Relaxed structures: InGaSb2

In InGaSb2, one In atom in 7 was replaced by Sn or Pb. All runs used one cell of 28 atoms, in which the atoms and the lattice relaxed.

Sn substituting for In in InGaSb2 (R3m), 1 in 7, relaxed in r2SCAN (VASP):
{"group": "R3", "cell": {"a": 11.919, "c": 22.111}, "sites": [["Ga", "3a", 0, 0, 0.8567], ["Ga", "9b", 0.0488, 0.8084, 0.5227], ["Ga", "9b", 0.1441, 0.4304, 0.8555], ["In", "9b", 0.0452, 0.808, 0.0251], ["In", "9b", 0.146, 0.4295, 0.3592], ["Sb", "3a", 0, 0, 0.4874], ["Sb", "3a", 0, 0, 0.9773], ["Sb", "9b", 0.0474, 0.8091, 0.1533], ["Sb", "9b", 0.0497, 0.8117, 0.6435], ["Sb", "9b", 0.1412, 0.4267, 0.977], ["Sb", "9b", 0.1423, 0.4293, 0.4875], ["Sn", "3a", 0, 0, 0.3574]]}

Sn substituting for In in InGaSb2 (R3m), 1 in 7, relaxed in PBEsol (VASP):
{"group": "R3", "cell": {"a": 11.861, "c": 21.995}, "sites": [["Ga", "3a", 0, 0, 0.5718], ["Ga", "9b", 0.047, 0.2362, 0.24], ["Ga", "9b", 0.1419, 0.7154, 0.5726], ["In", "9b", 0.0499, 0.2373, 0.7359], ["In", "9b", 0.1412, 0.7119, 0.0702], ["Sb", "3a", 0, 0, 0.4512], ["Sb", "3a", 0, 0, 0.941], ["Sb", "9b", 0.0464, 0.2374, 0.6076], ["Sb", "9b", 0.0478, 0.2404, 0.1184], ["Sb", "9b", 0.1423, 0.7141, 0.9419], ["Sb", "9b", 0.1453, 0.7164, 0.4517], ["Sn", "3a", 0, 0, 0.0712]]}

Pb substituting for In in InGaSb2 (R3m), 1 in 7, relaxed in r2SCAN (VASP):
{"group": "R3", "cell": {"a": 11.948, "c": 22.177}, "sites": [["Ga", "3a", 0, 0, 0.8563], ["Ga", "9b", 0.0484, 0.8079, 0.5238], ["Ga", "9b", 0.1435, 0.4289, 0.855], ["In", "9b", 0.0451, 0.8089, 0.0253], ["In", "9b", 0.1453, 0.4299, 0.3586], ["Pb", "3a", 0, 0, 0.3579], ["Sb", "3a", 0, 0, 0.4912], ["Sb", "3a", 0, 0, 0.977], ["Sb", "9b", 0.0481, 0.8097, 0.1535], ["Sb", "9b", 0.0486, 0.8102, 0.6441], ["Sb", "9b", 0.1372, 0.4211, 0.9755], ["Sb", "9b", 0.1431, 0.4288, 0.4868]]}

Pb substituting for In in InGaSb2 (R3m), 1 in 7, relaxed in PBEsol (VASP):
{"group": "R3", "cell": {"a": 11.887, "c": 22.029}, "sites": [["Ga", "3a", 0, 0, 0.1437], ["Ga", "9b", 0.0478, 0.2373, 0.8119], ["Ga", "9b", 0.1415, 0.7154, 0.1432], ["In", "9b", 0.0486, 0.2367, 0.3079], ["In", "9b", 0.1419, 0.7115, 0.6414], ["Pb", "3a", 0, 0, 0.6423], ["Sb", "3a", 0, 0, 0.0229], ["Sb", "3a", 0, 0, 0.5088], ["Sb", "9b", 0.0471, 0.2377, 0.1795], ["Sb", "9b", 0.0494, 0.2459, 0.6911], ["Sb", "9b", 0.1428, 0.7148, 0.513], ["Sb", "9b", 0.1438, 0.7152, 0.0227]]}
